C6H9BBr3P (Pna21)

C6H9BBr3P was built from C6H9BCl3P (Pna21) by replacing Cl by Br.

How was it computed?
Our DFT code relaxed the cell in r2SCAN+D3(BJ), with our DFT code's soft PAW datasets, plane waves to 500 eV, Gaussian smearing of 0.02 eV. A copy was also relaxed with the hybrid HSE06+D3(BJ) (our DFT code).

Computing times, on virtual CPUs of a shared AMD EPYC server
Method | k-points | One run
r2SCAN+D3(BJ) (our DFT code) | 2×4×2 | 2 min on 2 CPUs
r2SCAN+D4 (our DFT code) | 2×4×2 | 53 s on 4 CPUs
HISS (our DFT code) | 2×3×2 | 3.3 min on 6 CPUs
HSE06+D3(BJ) (our DFT code) | 2×3×2 | 1.8 min on 6 CPUs
One run is the wall time to compute the 80-atom cell from scratch, at fixed geometry with those k-points, plus any analysis of its bands, orbitals and charges, which differs between methods. Semilocal runs correct the energies, forces and stresses of HISS (our DFT code) and HSE06+D3(BJ) (our DFT code) for a coarse k-mesh, and a single run's time leaves them out.

The formation energy's elemental references include the Br2 molecule, diamond-cubic C and orthorhombic P. HSE06+D3(BJ) (our DFT code): In tests on layered crystals, this functional made a layer's own lattice about 1% too small, and put the layers about 3% too close. The HSE06+D3(BJ) k-mesh is coarse, which can put its gap about 0.05 eV off.

Where are the atoms?
The crystal is orthorhombic, Pna21 (No. 33), with a = 13.659 Å, b = 6.469 Å, c = 12.684 Å. Its sites are H 4a (0.1761, 0.924, 0.2200), 4a (0.4920, 0.394, 0.0065), 4a (0.0084, 0.554, 0.4232), 4a (0.1514, 0.485, 0.7649), 4a (0.1185, 0.970, 0.4314), 4a (0.2097, 0.761, 0.0019), 4a (0.1470, 0.240, 0.8386), 4a (0.1871, 0.441, 0.5250), 4a (0.2874, 0.342, 0.3131); B 4a (0.0869, 0.458, 0.1889); C 4a (0.2177, 0.814, 0.2669), 4a (0.0636, 0.669, 0.4040), 4a (0.2366, 0.414, 0.3676), 4a (0.1891, 0.347, 0.7916), 4a (0.0638, 0.854, 0.4493), 4a (0.2379, 0.371, 0.4700); P 4a (0.1522, 0.590, 0.3086); Br 4a (0.0097, 0.682, 0.1160), 4a (0.1911, 0.340, 0.0935), 4a (0.0012, 0.231, 0.2470).

What is known of its stability?
At 0 K, rVV10 in our DFT code finds no imaginary vibration at the zone centre, though r2SCAN+D4 in our DFT code finds a vibration that is very soft or unstable.

What does the calculation predict?
Method | Band gap (eV) | Formation energy (eV/atom) | Volume per atom (Å³) | Bulk modulus (GPa)
r2SCAN+D3(BJ) | 4.07 | −0.188 | 14.01 | 8
HSE06+D3(BJ) | 4.95 | −0.166 | 13.92 | 9

In r2SCAN+D3(BJ) the gap is indirect; the valence edge is mainly Br p; the conduction edge is mainly C p. Local-orbital LDA in the program SIESTA disagrees on the volume per atom, giving 12.81 Å³. The machine-learned potential SevenNet-0+D3(BJ) has no result, as it relaxes the crystal to another structure.